Ti2PtNiAl2 (P-6m2)

The starting structure is a calculated one from the Open Quantum Materials Database.

We optimised the atoms and lattice with plane-wave r2SCAN in our DFT code, keeping the symmetry. For comparison we relaxed it with PBEsol (our DFT code).

Computing times, on virtual CPUs of a shared AMD EPYC server
Method | k-points | One run
r2SCAN (our DFT code) | 11×11×8 | 65 s on 1 CPU
r2SCAN (VASP) | 11×11×8 | not given
PBEsol (our DFT code) | 11×11×8 | 48 s on 1 CPU
LAK (VASP) | 11×11×8 | not given
OFR2 (VASP) | 11×11×8 | not given
HSE06 (our DFT code) | 9×9×7 | 66 s on 6 CPUs
HISS (our DFT code) | 9×9×7 | 69 s on 6 CPUs
RPA@r2SCAN (VASP) | n/a | not given
One run is the wall time to compute the 6-atom cell from scratch, at fixed geometry with those k-points, plus any analysis of its bands, orbitals and charges, which differs between methods. The RPA's time for a cell covers about twenty starts of its program, on the primitive cell and several k-meshes, which count as one run.

The properties listed below are for a state with no moment on Ni. The plasma energy is the unscreened one, from the bands' slopes on the Fermi surface, which was sampled on a fine grid of its own, and not on the k-mesh. It is not the plasmon's energy, which is shifted by transitions between bands. Among metals that have been measured, Drude fits to optical data mostly come within 10% of such values for simple and noble metals. They are up to about 40% lower for transition metals and their compounds, and lower still for strongly correlated ones. The mean over directions is a root mean square, and can be far from the value in any one direction: here the values in the basal plane and along c differ by a factor of up to 2.2. Spin-orbit coupling can matter with Pt: in tests on metals with 5d elements, it lowered the plasma energy by 5% typically and 17% at most. The product ρλ of resistivity and mean free path follows from the Fermi surface alone, which was sampled on a fine grid of its own, and not on the k-mesh. It assumes one mean free path λ for all electrons, and gives neither ρ nor λ by itself. The smaller it is, the less resistivity a thin film's or wire's surfaces add. As a guide to real films it is rough: among metals that have been measured, fits to resistivity against thickness match it for some, and are larger for most, at times tenfold. The mean over directions is a harmonic one, and can be far from the value in any one direction: here the values in the basal plane and along c differ by a factor of up to 4.3. Spin-orbit coupling can matter with Pt: in tests on W and Pt, it raised ρλ by 10 to 25%.

Formation energy (eV/atom): r2SCAN gives −0.732, PBEsol gives −0.707
Volume per atom (Å³): r2SCAN gives 14.58, PBEsol gives 14.34
Drude plasma energy (mean over directions), in eV: r2SCAN gives 4.77, PBEsol gives 4.61
Resistivity times mean free path, ρλ (mean over directions), in 10⁻¹⁶ Ω m²: r2SCAN gives 9.49, PBEsol gives 9.60

It has no band gap in r2SCAN. It has none in HSE06 or HISS either. The force field EAM disagrees on the volume per atom, giving 15.85 Å³.

At 0 K, the machine-learned potential PET-OMat-S finds no imaginary vibration in a supercell of 48 atoms. The RPA's numerical error is about 5 meV per atom in a crystal with a clear gap and 15 in one without, or at times three times that, so it doesn't resolve smaller differences. Its formation energies count from magnetic elements whose own energies can be 0.1 to 0.2 eV per atom off. In RPA@r2SCAN (VASP), at the r2SCAN geometry, this crystal's formation energy from the elements is −0.694 eV/atom.

data_Ti2PtNiAl2
_symmetry_space_group_name_H-M 'P-6m2'
_symmetry_Int_Tables_number 187
_cell_length_a 4.337
_cell_length_b 4.337
_cell_length_c 5.371
_cell_angle_alpha 90
_cell_angle_beta 90
_cell_angle_gamma 120
loop_
_atom_site_label
_atom_site_fract_x
_atom_site_fract_y
_atom_site_fract_z
Al1 0.3333 0.6667 0.5
Al2 0.6667 0.3333 0
Ti1 0 0 0.2447
Ni1 0.3333 0.6667 0
Pt1 0.6667 0.3333 0.5